Tetragonal PrRhNiPbSb from first principles

PrRhNiPbSb was built from LaRhNiSnSb (P4/nmm) by replacing La by Pr, then replacing Sn by Pb.

How was it computed?
The geometry is from PBEsol (VASP, 500 eV cutoff) under symmetry constraints. Single-point runs followed with all-electron WC (FLEUR). Values from the machine-learned potential PET-OMat-S follow a separate relaxation.

Computing times, on virtual CPUs of a shared Intel Xeon server
Method | k-points | One run
PBEsol (VASP) | 7×7×3 | not given
WC (FLEUR) | 7×7×3 | 75 min on 8 CPUs
PET-OMat-S | n/a | under 1 s on 1 CPU
PBEsol+DMFT (w2dynamics) | 8×8×4 | not given
One run is the wall time to compute the 10-atom cell from scratch, at fixed geometry with those k-points, plus any analysis of its bands, orbitals and charges, which differs between methods. DMFT's k-points and times are for primitive cells, which can have fewer atoms, and one run covers its bands and all the iterations of its loop.

Optical values are for the mean permittivity over polarisations, from direct transitions, broadened by 0.1 eV or more, and lack excitons, local fields and phonons. They have a k-mesh of their own (10×10×4), which can leave them a few per cent off. Free electrons have Gaussian fillings of 0.2 eV here, and an assumed damping of 0.1 eV. In tests on known metals, the reflectance of orange or red light was typically 5 points off, but up to 30 in coloured ones such as copper and gold. Where d or f shells are partly filled, semilocal DFT can put their empty levels several eV too low, or make an insulator a metal, and the spectrum is then far off. In tests on known crystals, the index and extinction at 193 nm were typically 0.1 off, and at times 0.6. PBEsol: Without U the 4f levels lie too near the Fermi level. WC: The open 4f shell is treated as ordinary bands, which puts it at or too near the Fermi level, so gaps aren't realistic. The spins were started parallel, and another order may lie lower.

What does the calculation predict?
Formation energy (eV/atom): PBEsol gives −0.536, PET-OMat-S gives −0.558
Spin moment per atom (μB): PBEsol gives 0.47, WC gives 0.44
Volume per atom (Å³): PBEsol gives 20.42, PET-OMat-S gives 21.43
Reflectance at 589 nm (%): PBEsol gives 51.2
Refractive index at 589 nm: PBEsol gives 2.71
Extinction coefficient at 193 nm: PBEsol gives 2.12

It has no band gap in PBEsol, and the states at the Fermi level are mainly Pr f. Dynamical mean-field theory (PBEsol+DMFT in w2dynamics; U = 8.5 eV and J = 0.93 eV on Ni d; U = 4.5 eV and J = 0.67 eV on Rh d; a static U of 2 eV on Sb p; no 4f states) describes the paramagnet at 600 K. Such results depend on U and J, and some true Mott insulators stay metals. The paramagnet is a Fermi liquid. It has a mass enhancement of 1.1 and no large unscreened d moment.

What is known of its stability?
At 0 K, PET-OMat-S finds no imaginary vibration in a supercell of 40 atoms.

Where are the atoms?
The crystal is tetragonal (P4/nmm). Its primitive cell in POSCAR format:
PrRhNiPbSb
1.0
0 0 4.3533
-4.3533 0 0
0 -10.7743 0
Ni Rh Pb Sb Pr
2 2 2 2 2
Direct
0.5 0 0.6402
0 0.5 0.3598
0 0 0
0.5 0.5 0
0 0 0.5
0.5 0.5 0.5
0.5 0 0.8637
0 0.5 0.1363
0.5 0 0.2435
0 0.5 0.7565